Relaxed structures: TiO2

In TiO2, one Ti atom in 16 was replaced by Ca, As or Re. All runs used one cell of 48 atoms, in which the atoms and the lattice relaxed.

Ca substituting for Ti in TiO2 (P42/mnm), 1 in 16, spin-polarized, relaxed in r2SCAN:
48
Lattice="4.6477 4.6475 5.9811 -4.6121 4.6119 -5.9812 -4.6116 4.6119 5.9807" pbc="T T T"
O -3.199 6.02 -3.03
Ti -2.246 2.311 -1.511
Ti -2.32 6.9 -1.492
Ti -6.907 6.972 -1.511
O -1.35 3.157 -0.01
O -3.238 5.981 -0.01
O -1.519 7.699 -0.01
O -6.061 7.869 -0.01
Ca 0.028 9.248 -0.01
Ti -2.246 2.311 1.492
O 0.938 3.754 1.484
O -0.897 5.497 1.486
Ti -2.323 6.899 1.467
Ti -6.907 6.973 1.492
O -3.721 8.321 1.487
O -5.464 10.156 1.484
O 1.009 8.27 1.74
O -0.949 10.228 1.741
O -1.378 3.229 2.98
Ti 0.052 4.663 2.975
O -3.199 6.02 3.01
O 1.415 6.022 2.98
O -5.99 7.841 2.98
O -1.387 7.831 2.954
Ti 0.021 9.238 3.038
Ti -4.56 9.275 2.975
O -3.198 10.634 2.98
O 0.891 3.709 4.475
O -0.852 5.545 4.477
Ti -2.281 6.942 4.479
O 0.946 8.339 4.513
O -3.673 8.366 4.477
O -5.509 10.109 4.474
O -0.879 10.165 4.514
Ti 0.068 4.674 5.965
O 1.478 5.992 5.97
O -3.069 6.149 5.971
O -1.348 7.871 5.971
Ti 0.02 9.239 5.971
Ti -4.544 9.286 5.966
O -3.226 10.696 5.97
O 0.946 8.339 7.428
O -0.879 10.165 7.428
Ti -2.282 6.939 7.457
Ti 0.021 9.238 8.904
O -1.386 7.831 8.988
O 1.01 8.27 10.201
O -0.949 10.228 10.2

Ca substituting for Ti in TiO2 (P42/mnm), 1 in 16, spin-polarized, relaxed in PBEsol:
48
Lattice="4.6379 4.6376 5.9525 -4.6046 4.6044 -5.9525 -4.6043 4.6044 5.9522" pbc="T T T"
O -3.195 6.009 -3.014
Ti -2.245 2.304 -1.505
Ti -2.314 6.888 -1.487
Ti -6.9 6.959 -1.504
O -1.346 3.158 -0.01
O -3.233 5.971 -0.01
O -1.515 7.69 -0.01
O -6.047 7.858 -0.01
Ti -2.245 2.305 1.484
O 0.935 3.746 1.476
O -0.899 5.489 1.478
Ti -2.318 6.886 1.461
Ti -6.899 6.958 1.483
O -3.716 8.305 1.479
O -5.459 10.14 1.476
O 1.005 8.256 1.734
O -0.948 10.209 1.733
O -1.386 7.819 2.941
O -1.375 3.225 2.966
Ti 0.053 4.651 2.965
O -3.195 6.009 2.994
O 1.411 6.01 2.966
O -5.98 7.829 2.966
Ti 0.018 9.222 3.024
Ti -4.551 9.256 2.964
O -3.193 10.615 2.965
O 0.889 3.701 4.453
O -0.854 5.536 4.456
Ti -2.276 6.928 4.458
O -3.669 8.35 4.456
O 0.944 8.321 4.494
O -5.504 10.094 4.453
O -0.883 10.149 4.494
Ti 0.061 4.66 5.94
O 1.473 5.981 5.942
O -3.069 6.136 5.941
O -1.347 7.857 5.942
Ti 0.019 9.223 5.941
Ti -4.545 9.264 5.941
O -3.223 10.677 5.942
Ca -4.577 13.835 5.942
Ti -2.276 6.925 7.423
O 0.945 8.321 7.391
O -0.883 10.149 7.391
O -1.386 7.819 8.944
Ti 0.02 9.223 8.859
O 1.005 8.255 10.151
O -0.948 10.209 10.151

As substituting for Ti in TiO2 (P42/mnm), 1 in 16, relaxed in r2SCAN:
{"group": "Fmmm", "cell": {"a": 11.811, "b": 12.959, "c": 12.976}, "sites": [["As", "4a", 0, 0, 0], ["O", "8h", 0, 0.1457, 0], ["O", "8h", 0, 0.154, 0.5], ["O", "16k", 0.25, 0.0973, 0.25], ["O", "16m", 0, 0.0979, 0.2506], ["O", "16n", 0.1182, 0, 0.0947], ["O", "16n", 0.1249, 0, 0.4018], ["O", "16o", 0.2487, 0.1519, 0.5], ["O", "32p", 0.125, 0.2493, 0.1521], ["Ti", "4b", 0, 0, 0.5], ["Ti", "8c", 0, 0.25, 0.25], ["Ti", "8f", 0.25, 0.25, 0.25], ["Ti", "8g", 0.2457, 0, 0.5], ["Ti", "16n", 0.1244, 0, 0.2478], ["Ti", "16o", 0.1254, 0.2487, 0]]}

As substituting for Ti in TiO2 (P42/mnm), 1 in 16, relaxed in PBEsol:
{"group": "Fmmm", "cell": {"a": 11.763, "b": 12.953, "c": 12.965}, "sites": [["As", "4a", 0, 0, 0], ["O", "8h", 0, 0.1473, 0], ["O", "8h", 0, 0.1535, 0.5], ["O", "16k", 0.25, 0.0975, 0.25], ["O", "16m", 0, 0.0979, 0.2501], ["O", "16n", 0.1201, 0, 0.0953], ["O", "16n", 0.1247, 0, 0.4016], ["O", "16o", 0.2488, 0.1519, 0.5], ["O", "32p", 0.125, 0.2496, 0.1521], ["Ti", "4b", 0, 0, 0.5], ["Ti", "8c", 0, 0.25, 0.25], ["Ti", "8f", 0.25, 0.25, 0.25], ["Ti", "8g", 0.2453, 0, 0.5], ["Ti", "16n", 0.1245, 0, 0.2476], ["Ti", "16o", 0.1254, 0.249, 0]]}

As substituting for Ti in TiO2 (P42/mnm), 1 in 16, relaxed in HSE06:
{"group": "Fmmm", "cell": {"a": 11.772, "b": 12.917, "c": 12.933}, "sites": [["As", "4a", 0, 0, 0], ["O", "8h", 0, 0.1464, 0], ["O", "8h", 0, 0.1542, 0.5], ["O", "16k", 0.25, 0.0971, 0.25], ["O", "16m", 0, 0.0976, 0.2505], ["O", "16n", 0.1186, 0, 0.0946], ["O", "16n", 0.1249, 0, 0.4021], ["O", "16o", 0.2487, 0.1522, 0.5], ["O", "32p", 0.1251, 0.2492, 0.1524], ["Ti", "4b", 0, 0, 0.5], ["Ti", "8c", 0, 0.25, 0.25], ["Ti", "8f", 0.25, 0.25, 0.25], ["Ti", "8g", 0.2462, 0, 0.5], ["Ti", "16n", 0.1244, 0, 0.2481], ["Ti", "16o", 0.1253, 0.2487, 0]]}

Re substituting for Ti in TiO2 (P42/mnm), 1 in 16, spin-polarized, relaxed in r2SCAN:
{"group": "Fmmm", "cell": {"a": 11.842, "b": 13.007, "c": 13.036}, "sites": [["O", "8h", 0, 0.1524, 0.5], ["O", "8h", 0, 0.1526, 0], ["O", "16k", 0.25, 0.0978, 0.25], ["O", "16m", 0, 0.0975, 0.2496], ["O", "16n", 0.1247, 0, 0.4029], ["O", "16n", 0.1275, 0, 0.0994], ["O", "16o", 0.2493, 0.1524, 0], ["O", "32p", 0.1249, 0.2496, 0.3477], ["Re", "4a", 0, 0, 0], ["Ti", "4b", 0, 0, 0.5], ["Ti", "8c", 0, 0.25, 0.25], ["Ti", "8f", 0.25, 0.25, 0.25], ["Ti", "8g", 0.2475, 0, 0.5], ["Ti", "16n", 0.1251, 0, 0.2498], ["Ti", "16o", 0.1256, 0.2484, 0.5]]}

Re substituting for Ti in TiO2 (P42/mnm), 1 in 16, spin-polarized, relaxed in HSE06:
{"group": "Fmmm", "cell": {"a": 11.809, "b": 12.968, "c": 12.988}, "sites": [["O", "8h", 0, 0.1526, 0.5], ["O", "8h", 0, 0.1538, 0], ["O", "16k", 0.25, 0.0975, 0.25], ["O", "16m", 0, 0.0972, 0.2493], ["O", "16n", 0.1245, 0, 0.4031], ["O", "16n", 0.1288, 0, 0.0993], ["O", "16o", 0.2495, 0.1528, 0], ["O", "32p", 0.1249, 0.2495, 0.3473], ["Re", "4a", 0, 0, 0], ["Ti", "4b", 0, 0, 0.5], ["Ti", "8c", 0, 0.25, 0.25], ["Ti", "8f", 0.25, 0.25, 0.25], ["Ti", "8g", 0.2476, 0, 0.5], ["Ti", "16n", 0.1252, 0, 0.2496], ["Ti", "16o", 0.1256, 0.2486, 0.5]]}
